Relaxed structures: HfO2

Films of HfO2 with (001) faces were cut to different thicknesses. Each has the bulk's composition, and bare surfaces. The in-plane lattice was held at the bulk's, and all atoms relaxed.

The (001) surface of HfO2 (P42/mnm), 4.9 Å film, relaxed in PBE:
9
Lattice="4.8805 0 0 0 4.8805 0 0 0 16.2376" pbc="T T F"
O 3.85 1.03 6.571
Hf 2.44 2.44 6.636
O 1.03 3.85 6.571
Hf 0 0 8.119
O 1.506 1.506 8.119
O 3.375 3.375 8.119
Hf 2.44 2.44 9.601
O 3.85 1.03 9.667
O 1.03 3.85 9.667

The (001) surface of HfO2 (P42/mnm), 9.7 Å film, relaxed in PBE:
18
Lattice="4.8805 0 0 0 4.8805 0 0 0 21.0939" pbc="T T F"
O 3.839 1.042 6.459
O 1.042 3.839 6.459
Hf 2.44 2.44 6.82
Hf 0 0 7.807
O 1.469 1.469 8.185
O 3.411 3.411 8.185
O 3.912 0.969 9.666
O 0.969 3.912 9.666
Hf 2.44 2.44 9.966
Hf 0 0 11.128
O 1.471 1.471 11.428
O 3.409 3.409 11.428
O 3.909 0.971 12.909
O 0.971 3.909 12.909
Hf 2.44 2.44 13.287
Hf 0 0 14.274
O 1.399 1.399 14.635
O 3.482 3.482 14.635

The (001) surface of HfO2 (P42/mnm), 14.6 Å film, relaxed in PBE:
27
Lattice="4.8805 0 0 0 4.8805 0 0 0 25.9503" pbc="T T F"
O 3.848 1.032 6.49
O 1.032 3.848 6.49
Hf 2.44 2.44 6.755
Hf 0 0 7.886
O 1.483 1.483 8.148
O 3.397 3.397 8.148
O 3.925 0.955 9.707
O 0.955 3.925 9.707
Hf 2.44 2.44 9.839
Hf 0 0 11.3
O 1.488 1.488 11.369
O 3.392 3.392 11.369
O 3.929 0.951 12.975
Hf 2.44 2.44 12.975
O 0.951 3.929 12.975
O 1.488 1.488 14.581
O 3.392 3.392 14.581
Hf 0 0 14.65
Hf 2.44 2.44 16.111
O 3.925 0.955 16.243
O 0.955 3.925 16.243
O 1.483 1.483 17.803
O 3.397 3.397 17.803
Hf 0 0 18.065
Hf 2.44 2.44 19.196
O 3.848 1.032 19.46
O 1.032 3.848 19.46

The (001) surface of HfO2 (P42/mnm), 19.4 Å film, relaxed in PBE:
36
Lattice="4.8805 0 0 0 4.8805 0 0 0 30.8066" pbc="T T F"
O 3.846 1.035 6.48
O 1.035 3.846 6.48
Hf 2.44 2.44 6.773
Hf 0 0 7.861
O 1.48 1.48 8.159
O 3.401 3.401 8.159
O 3.922 0.958 9.693
O 0.958 3.922 9.693
Hf 2.44 2.44 9.874
Hf 0 0 11.246
O 1.486 1.486 11.387
O 3.395 3.395 11.387
O 3.928 0.953 12.949
O 0.953 3.928 12.949
Hf 2.44 2.44 13.053
Hf 0 0 14.525
O 1.488 1.488 14.617
O 3.393 3.393 14.617
O 3.928 0.952 16.19
O 0.952 3.928 16.19
Hf 2.44 2.44 16.281
Hf 0 0 17.754
O 1.487 1.487 17.858
O 3.393 3.393 17.858
O 3.926 0.954 19.419
O 0.954 3.926 19.419
Hf 2.44 2.44 19.56
Hf 0 0 20.932
O 1.482 1.482 21.113
O 3.399 3.399 21.113
O 3.92 0.961 22.648
O 0.961 3.92 22.648
Hf 2.44 2.44 22.945
Hf 0 0 24.034
O 1.405 1.405 24.327
O 3.475 3.475 24.327
